Crystal record: Y5RuIr4 (P4/mmm)

The starting structure is a calculated one from the Alexandria database (agm006112543).

We optimised the atoms and lattice with plane-wave r2SCAN in our DFT code, keeping the symmetry. We then ran the hybrid HSE06 (our DFT code) on the result. For comparison we relaxed it with PBEsol (our DFT code) and the machine-learned potential MACE-MPA-0.

Computing times, on virtual CPUs of a shared AMD EPYC server
Method | k-points | One run
r2SCAN (our DFT code) | 10×10×2 | 87 s on 1 CPU
r2SCAN (VASP) | 10×10×2 | not given
PBEsol (our DFT code) | 10×10×2 | 52 s on 1 CPU
HSE06 (our DFT code) | 10×10×2 | 61 s on 8 CPUs
MACE-MPA-0 | n/a | under 1 s on 1 CPU
One run is the wall time to compute the 10-atom cell from scratch, at fixed geometry with those k-points, plus any analysis of its bands, orbitals and charges, which differs between methods.

HSE06 tends to make a metal's bands too wide and its moments too large, so a GGA is often nearer to measurement. The density of states is a broadened average over interpolated bands, and can be 20% or more from the value at the Fermi level itself.

Method | Formation energy (eV/atom) | Volume per atom (Å³) | Bulk modulus (GPa) | Density of states at E_F (states/eV per atom)
r2SCAN | −0.768 | 19.83 | n/a | 0.48
HSE06 | n/a | n/a | n/a | 0.36
PBEsol | −0.645 | 19.27 | n/a | 0.49
MACE-MPA-0 | −0.690 | 20.25 | 128 | n/a

It has no band gap in r2SCAN. It has none in HSE06 either. With 13×13×3 k-points in place of 10×10×2, r2SCAN gives a density of states at E_F of 0.30 states/eV per atom.

At 0 K, MACE-MPA-0 finds no imaginary vibration in a supercell of 40 atoms.

data_Y5RuIr4
_symmetry_space_group_name_H-M 'P4/mmm'
_symmetry_Int_Tables_number 123
_cell_length_a 3.425
_cell_length_b 3.425
_cell_length_c 16.901
_cell_angle_alpha 90
_cell_angle_beta 90
_cell_angle_gamma 90
loop_
_atom_site_label
_atom_site_fract_x
_atom_site_fract_y
_atom_site_fract_z
Y1 0 0 0
Y2 0 0 0.2008
Y3 0 0 0.4021
Ru1 0.5 0.5 0.5
Ir1 0.5 0.5 0.1
Ir2 0.5 0.5 0.3